Relaxed structures: La2Pd4Ga3Al

In La2Pd4Ga3Al, one Pd atom in 12 (site 1 of 3) was replaced by Ni, Cu or Pt. All runs used one cell of 30 atoms, in which the atoms and the lattice relaxed.

La2Pd4Ga3Al (C222), relaxed in r2SCAN (doubtful: a reported test of magnetic order or of stability may not show what is said of it):
{"group": "C222", "cell": {"a": 6.033, "b": 6.462, "c": 10.064}, "sites": [["Al", "2d", 0, 0, 0.5], ["Ga", "2c", 0, 0.5, 0.5], ["Ga", "4k", 0.25, 0.25, 0.1229], ["La", "4k", 0.25, 0.25, 0.7521], ["Pd", "2a", 0, 0, 0], ["Pd", "2b", 0, 0.5, 0], ["Pd", "4k", 0.25, 0.25, 0.3731]]}

La2Pd4Ga3Al (C222), relaxed in PBEsol (doubtful: a reported test of magnetic order or of stability may not show what is said of it):
{"group": "C222", "cell": {"a": 5.966, "b": 6.408, "c": 10.006}, "sites": [["Al", "2d", 0, 0, 0.5], ["Ga", "2c", 0, 0.5, 0.5], ["Ga", "4k", 0.25, 0.25, 0.1244], ["La", "4k", 0.25, 0.25, 0.7526], ["Pd", "2a", 0, 0, 0], ["Pd", "2b", 0, 0.5, 0], ["Pd", "4k", 0.25, 0.25, 0.3731]]}

Ni substituting for Pd (site 1 of 3) in La2Pd4Ga3Al (C222), 1 in 12, relaxed in r2SCAN:
{"group": "C222", "cell": {"a": 6.036, "b": 19.254, "c": 10.041}, "sites": [["Al", "2d", 0, 0, 0.5], ["Al", "4h", 0, 0.3317, 0.5], ["Ga", "2c", 0, 0.5, 0.5], ["Ga", "4h", 0, 0.168, 0.5], ["Ga", "4k", 0.25, 0.25, 0.8824], ["Ga", "8l", 0.235, 0.0783, 0.1217], ["La", "4k", 0.25, 0.25, 0.244], ["La", "8l", 0.247, 0.4171, 0.7532], ["Ni", "2a", 0, 0, 0], ["Pd", "2b", 0, 0.5, 0], ["Pd", "4g", 0, 0.1659, 0], ["Pd", "4g", 0, 0.3384, 0], ["Pd", "4k", 0.25, 0.25, 0.6321], ["Pd", "8l", 0.25, 0.0841, 0.3734]]}

Ni substituting for Pd (site 1 of 3) in La2Pd4Ga3Al (C222), 1 in 12, relaxed in PBEsol:
{"group": "C222", "cell": {"a": 5.972, "b": 19.126, "c": 9.959}, "sites": [["Al", "2d", 0, 0, 0.5], ["Al", "4h", 0, 0.3339, 0.5], ["Ga", "2c", 0, 0.5, 0.5], ["Ga", "4h", 0, 0.166, 0.5], ["Ga", "4k", 0.25, 0.25, 0.876], ["Ga", "8l", 0.2357, 0.0798, 0.1203], ["La", "4k", 0.25, 0.25, 0.2462], ["La", "8l", 0.2472, 0.4177, 0.7553], ["Ni", "2a", 0, 0, 0], ["Pd", "2b", 0, 0.5, 0], ["Pd", "4g", 0, 0.1682, 0], ["Pd", "4g", 0, 0.3361, 0], ["Pd", "4k", 0.25, 0.25, 0.6269], ["Pd", "8l", 0.2499, 0.0832, 0.3709]]}

Cu substituting for Pd (site 1 of 3) in La2Pd4Ga3Al (C222), 1 in 12, relaxed in r2SCAN:
{"group": "C222", "cell": {"a": 6.195, "b": 18.705, "c": 10.109}, "sites": [["Al", "2d", 0, 0, 0.5], ["Al", "4h", 0, 0.3345, 0.5], ["Cu", "2a", 0, 0, 0], ["Ga", "2c", 0, 0.5, 0.5], ["Ga", "4h", 0, 0.1658, 0.5], ["Ga", "4k", 0.25, 0.25, 0.8751], ["Ga", "8l", 0.237, 0.0812, 0.1216], ["La", "4k", 0.25, 0.25, 0.2479], ["La", "8l", 0.248, 0.4175, 0.7543], ["Pd", "2b", 0, 0.5, 0], ["Pd", "4g", 0, 0.1704, 0], ["Pd", "4g", 0, 0.3368, 0], ["Pd", "4k", 0.25, 0.25, 0.627], ["Pd", "8l", 0.2497, 0.4168, 0.3705]]}

Cu substituting for Pd (site 1 of 3) in La2Pd4Ga3Al (C222), 1 in 12, relaxed in PBEsol:
{"group": "C222", "cell": {"a": 6.102, "b": 18.608, "c": 10.055}, "sites": [["Al", "2d", 0, 0, 0.5], ["Al", "4h", 0, 0.3359, 0.5], ["Cu", "2a", 0, 0, 0], ["Ga", "2c", 0, 0.5, 0.5], ["Ga", "4h", 0, 0.1643, 0.5], ["Ga", "4k", 0.25, 0.25, 0.8698], ["Ga", "8l", 0.2372, 0.0822, 0.121], ["La", "4k", 0.25, 0.25, 0.2495], ["La", "8l", 0.2474, 0.4177, 0.7557], ["Pd", "2b", 0, 0.5, 0], ["Pd", "4g", 0, 0.1718, 0], ["Pd", "4g", 0, 0.3351, 0], ["Pd", "4k", 0.25, 0.25, 0.6234], ["Pd", "8l", 0.2499, 0.4176, 0.3685]]}

Pt substituting for Pd (site 1 of 3) in La2Pd4Ga3Al (C222), 1 in 12, relaxed in r2SCAN:
{"group": "C222", "cell": {"a": 5.956, "b": 19.454, "c": 10.146}, "sites": [["Al", "2d", 0, 0, 0.5], ["Al", "4h", 0, 0.3391, 0.5], ["Ga", "2c", 0, 0.5, 0.5], ["Ga", "4h", 0, 0.1612, 0.5], ["Ga", "4k", 0.25, 0.25, 0.8626], ["Ga", "8l", 0.2487, 0.0872, 0.1172], ["La", "4k", 0.25, 0.25, 0.2572], ["La", "8l", 0.2494, 0.0818, 0.756], ["Pd", "2b", 0, 0.5, 0], ["Pd", "4g", 0, 0.1736, 0], ["Pd", "4g", 0, 0.3277, 0], ["Pd", "4k", 0.25, 0.25, 0.6138], ["Pd", "8l", 0.2496, 0.4191, 0.3667], ["Pt", "2a", 0, 0, 0]]}

Pt substituting for Pd (site 1 of 3) in La2Pd4Ga3Al (C222), 1 in 12, relaxed in PBEsol:
{"group": "C222", "cell": {"a": 5.869, "b": 19.362, "c": 10.086}, "sites": [["Al", "2d", 0, 0, 0.5], ["Al", "4h", 0, 0.3407, 0.5], ["Ga", "2c", 0, 0.5, 0.5], ["Ga", "4h", 0, 0.1597, 0.5], ["Ga", "4k", 0.25, 0.25, 0.8565], ["Ga", "8l", 0.2497, 0.0886, 0.1166], ["La", "4k", 0.25, 0.25, 0.2592], ["La", "8l", 0.2491, 0.0817, 0.7584], ["Pd", "2b", 0, 0.5, 0], ["Pd", "4g", 0, 0.1751, 0], ["Pd", "4g", 0, 0.3256, 0], ["Pd", "4k", 0.25, 0.25, 0.6089], ["Pd", "8l", 0.2496, 0.4199, 0.3644], ["Pt", "2a", 0, 0, 0]]}
